Cubic Mn20Al3B6 from first principles

The starting structure is that of Co20Al3B6 (Fm-3m), with Co replaced by Mn.

VASP relaxed the atoms and the lattice in PBE, with PBE PAW potentials (B, Al, Mn_pv), a 520 eV cutoff, Gaussian smearing of 0.1 eV and 4×4×4 k-points along the computed cell's own vectors. The spins are collinear and spin–orbit coupling is left out, so no moment has an orbital part. An atom's moment is the part within a sphere round it, so the atoms' moments needn't add up to the cell's. In a test, such moments on V to Ni lay typically 0.2 to 0.4 μB from measured ordered moments.

Computing times, on virtual CPUs of a shared server
Method | k-points | Work | Runs | Total CPU time
PBE (VASP) | 4×4×4 | 1 cell of 29 atoms, relaxed | 3 | 1.9 h
A total includes any relaxation, mostly from another method's geometry, and further runs for band edges, spin states, other properties or references, whose cells and meshes can differ.

The PBE formation energy is against the pure elements, each relaxed by the same method, and has no fitted corrections. In a test on known compounds, such values lay typically 0.05 eV per atom from measured enthalpies, and over 0.18 in one case of ten. It doesn't show whether the crystal is stable against other compounds.

The crystal is cubic (Fm-3m). Its 29-atom cell in JSON:
{"lattice_angstrom": [[0.0, 5.2996, 5.2996], [5.2996, 0.0, 5.2996], [5.2996, 5.2996, 0.0]], "species": ["B", "B", "B", "B", "B", "B", "Al", "Al", "Al", "Mn", "Mn", "Mn", "Mn", "Mn", "Mn", "Mn", "Mn", "Mn", "Mn", "Mn", "Mn", "Mn", "Mn", "Mn", "Mn", "Mn", "Mn", "Mn", "Mn"], "fractional": [[0.2721, 0.2721, 0.7279], [0.2721, 0.7279, 0.7279], [0.7279, 0.2721, 0.2721], [0.2721, 0.7279, 0.2721], [0.7279, 0.2721, 0.7279], [0.7279, 0.7279, 0.2721], [0.0, 0.0, 0.0], [0.75, 0.75, 0.75], [0.25, 0.25, 0.25], [0.6156, 0.1533, 0.6156], [0.3844, 0.3844, 0.8467], [0.8467, 0.3844, 0.3844], [0.3844, 0.3844, 0.3844], [0.1533, 0.6156, 0.6156], [0.6156, 0.6156, 0.6156], [0.6156, 0.6156, 0.1533], [0.3844, 0.8467, 0.3844], [0.6514, 0.3486, 0.0], [0.0, 0.3486, 0.6514], [0.6514, 0.0, 0.0], [0.0, 0.0, 0.3486], [0.0, 0.0, 0.6514], [0.0, 0.3486, 0.0], [0.6514, 0.0, 0.3486], [0.3486, 0.0, 0.0], [0.0, 0.6514, 0.0], [0.3486, 0.0, 0.6514], [0.0, 0.6514, 0.3486], [0.3486, 0.6514, 0.0]]}

Spin moments in μB, in the same order of atoms:
PBE: −0.07 −0.07 −0.07 −0.07 −0.07 −0.07 −0.02 −0.01 −0.01 1.24 1.24 1.24 1.24 1.24 1.24 1.24 1.24 0.80 0.80 0.80 0.80 0.80 0.80 0.80 0.80 0.80 0.80 0.80 0.80

Net spin moment of the 29-atom cell: PBE gives 19.35 μB
Formation energy: PBE gives −0.246 eV/atom
Volume: PBE gives 10.27 Å³ per atom

In PBE the state given has parallel spins, and no gap or one of under 0.1 eV. Its spins started with sizes of 4 μB on Mn. The crystal was relaxed from a start with parallel spins. No other order was tried, so the true one is left open. The relaxation kept the symmetry of the atoms and their starting spins. Any distortions of under 0.02 Å were then averaged out.